Computed properties of Cd4Al2PNO4 (Cm)

This crystal was built from Zn2AlNO2 (Cmc21) by replacing Zn by Cd, then replacing 50% of the N by P in an ordered pattern.

Method
Our DFT code relaxed the cell in r2SCAN, with our DFT code's soft PAW datasets, plane waves to 500 eV, Gaussian smearing of 0.02 eV. That geometry also served for the hybrid HSE06 (our DFT code). A copy was also relaxed with PBEsol (our DFT code).

Computing times, on virtual CPUs of a shared AMD EPYC server
Method | k-points | One run
r2SCAN (our DFT code) | 5×5×4 | 84 s on 1 CPU
PBEsol (our DFT code) | 5×5×4 | 41 s on 1 CPU
r2SCAN+D3(BJ) (our DFT code) | 5×5×4 | 41 s on 1 CPU
TASK (VASP) | 5×5×4 | not given
HSE06 (our DFT code) | 3×3×3 | 65 s on 1 CPU
DD-r2SCANH (our DFT code) | 3×3×3 | 88 s on 1 CPU
One run is the wall time to compute the 12-atom cell from scratch, at fixed geometry with those k-points, plus any analysis of its bands, orbitals and charges, which differs between methods. One run of DD-r2SCANH (our DFT code) leaves out the run for its permittivity.

The formation energy's elemental references include orthorhombic P.

Structure
Monoclinic, Cm (No. 8), with a = 6.186 Å, b = 10.160 Å, c = 5.865 Å, β = 93.2°
P 2a (0.627, 0, 0.839)
N 2a (0.365, 0, 0.333)
O 4b (0.317, 0.3530, 0.399), 4b (0.175, 0.1429, 0.904)
Al 2a (0.658, 0, 0.445), 2a (0.306, 0, 0.020)
Cd 4b (0.347, 0.3244, 0.020), 4b (0.183, 0.1560, 0.516)

Stability
At 0 K, r2SCAN finds no imaginary vibration at the zone centre. Its r2SCAN energy of mixing from Cd2AlNO2 and Cd2AlPO2 in the Cmc21 structure is +35 meV/atom.

Properties
Property | Method and value
Band gap (eV) | r2SCAN gives 0.52, HSE06 gives 1.11, PBEsol gives 0.18
Formation energy (eV/atom) | r2SCAN gives −1.323, PBEsol gives −1.160
Volume per atom (Å³) | r2SCAN gives 15.34, PBEsol gives 15.20
Bulk modulus (GPa) | PBEsol gives 107
Harmonic-mean electron mass (m_e) | r2SCAN gives 0.175

In r2SCAN the gap is indirect; the valence edge is mainly P p and O p. The hybrid DD-r2SCANH in our DFT code disagrees on the band gap, giving 1.49 eV.